Computed properties of TiMo3C4 (C2/m)

The starting structure is that of VTaC2 (R-3m), with V replaced by Mo and Ta replaced by equal parts of Ti and Mo in one ordered arrangement.

Method
We optimised the atoms and lattice with plane-wave PBEsol in Quantum ESPRESSO, keeping the symmetry. For comparison we relaxed it with the machine-learned potential PET-OMAD-S.

Computing times, on virtual CPUs of a shared server
Method | k-points | One run
PBEsol (Quantum ESPRESSO) | 13×13×7 | 2.3 min on 16 CPUs
PET-OMAD-S | n/a | under 1 s on 1 CPU
One run is the wall time to compute the 8-atom cell from scratch, at fixed geometry with those k-points, plus any analysis of its bands, orbitals and charges, which differs between methods.

A machine-learned potential finds that this structure, once disturbed, distorts and gains at least 8 meV per atom. The density of states is a broadened average over interpolated bands, and can be 20% or more from the value at the Fermi level itself. The formation energy's elemental references include diamond-cubic C. The k-mesh alone can make changes of about 3% in the density of states, so its trend here is hardly resolved.

Properties
Method | Formation energy (eV/atom) | Volume per atom (Å³) | Bulk modulus (GPa) | Density of states at E_F (states/eV per atom)
PBEsol | −0.247 | 10.03 | n/a | 0.44
PET-OMAD-S | −0.230 | 10.07 | 307 | n/a

It has no band gap in PBEsol, and the states at the Fermi level are mainly Mo d.

Stability
At 0 K, PET-OMAD-S finds it unstable, with imaginary vibration at the zone centre (down to 85i cm⁻¹).

Structure
data_TiMo3C4
_symmetry_space_group_name_H-M 'C2/m'
_symmetry_Int_Tables_number 12
_cell_length_a 10.18
_cell_length_b 3.034
_cell_length_c 5.284
_cell_angle_alpha 90
_cell_angle_beta 100.38
_cell_angle_gamma 90
loop_
_atom_site_label
_atom_site_fract_x
_atom_site_fract_y
_atom_site_fract_z
C1 0.3716 0 0.6232
C2 0.119 0 0.874
Ti1 0 0.5 0
Mo1 0.2523 0 0.235
Mo2 0 0 0.5